Relaxed structures: Pd6NiAl2

Films of Pd6NiAl2 were cut with (001) or (010) faces. Each has the bulk's composition, and bare surfaces. Indices refer to the conventional cell of the ordered crystal (Fmmm). On the tetragonal axes of the simpler crystal in which Al and Ni aren't told apart, (001) is of the type {110} and (010) is of the type {001}. The in-plane lattice was held at the bulk's, and all atoms relaxed.

The (001) surface of Pd6NiAl2 (Fmmm), 12.0 Å film, relaxed in r2SCAN:
18
Lattice="4.0178 0 0 -2.0089 5.1633 0 0 0 23.0891" pbc="T T F"
Pd 2.009 1.534 6.482
Pd 0 3.629 6.482
Al 0 0 6.6
Ni 2.009 0 8.505
Pd 0 1.639 8.505
Pd 2.009 3.525 8.505
Al 0 0 10.418
Pd 2.009 1.555 10.562
Pd 0 3.608 10.562
Pd 0 1.555 12.527
Pd 2.009 3.608 12.527
Al 2.009 0 12.671
Ni 0 0 14.584
Pd 2.009 1.639 14.584
Pd 0 3.525 14.584
Al 2.009 0 16.489
Pd 0 1.534 16.607
Pd 2.009 3.629 16.607

The (001) surface of Pd6NiAl2 (Fmmm), 12.0 Å film, relaxed in PBEsol:
18
Lattice="3.9826 0 0 -1.9913 5.1671 0 0 0 23.0891" pbc="T T F"
Pd 1.991 1.554 6.541
Pd 0 3.613 6.541
Al 0 0 6.623
Ni 1.991 0 8.536
Pd 0 1.647 8.53
Pd 1.991 3.52 8.53
Al 0 0 10.425
Pd 1.991 1.572 10.568
Pd 0 3.595 10.568
Pd 0 1.572 12.521
Pd 1.991 3.595 12.521
Al 1.991 0 12.664
Ni 0 0 14.553
Pd 1.991 1.647 14.559
Pd 0 3.52 14.559
Al 1.991 0 16.467
Pd 0 1.554 16.548
Pd 1.991 3.613 16.548

The (010) surface of Pd6NiAl2 (Fmmm), 10.3 Å film, relaxed in r2SCAN:
18
Lattice="6.3968 0.0002 0 -1.2618 3.8145 0 0 0 21.468" pbc="T T F"
Pd 0 0 6.502
Pd 3.797 1.256 6.624
Pd 1.338 2.558 6.624
Al 1.79 0.592 8.135
Ni -0.631 1.907 8.13
Al 3.345 3.222 8.135
Pd 3.812 1.261 9.715
Pd 1.323 2.554 9.715
Pd 0 0 9.803
Pd -0.631 1.907 11.665
Pd 1.954 0.646 11.753
Pd 3.181 3.168 11.753
Ni 0 0 13.338
Al 3.976 1.315 13.333
Al 1.159 2.499 13.333
Pd 1.968 0.651 14.844
Pd 3.167 3.163 14.844
Pd -0.631 1.907 14.967

The (010) surface of Pd6NiAl2 (Fmmm), 10.3 Å film, relaxed in PBEsol:
18
Lattice="6.3405 0 0 -1.2508 3.7811 0 0 0 21.468" pbc="T T F"
Pd 0 0 6.486
Pd 3.768 1.246 6.609
Pd 1.322 2.535 6.609
Al 1.77 0.586 8.131
Ni -0.625 1.891 8.129
Al 3.32 3.196 8.131
Pd 3.781 1.251 9.728
Pd 1.309 2.53 9.728
Pd 0 0 9.815
Pd 1.934 0.64 11.74
Pd -0.625 1.891 11.653
Pd 3.156 3.141 11.74
Ni 0 0 13.339
Al 3.945 1.305 13.337
Al 1.145 2.476 13.337
Pd 1.948 0.644 14.859
Pd 3.142 3.137 14.859
Pd -0.625 1.891 14.982
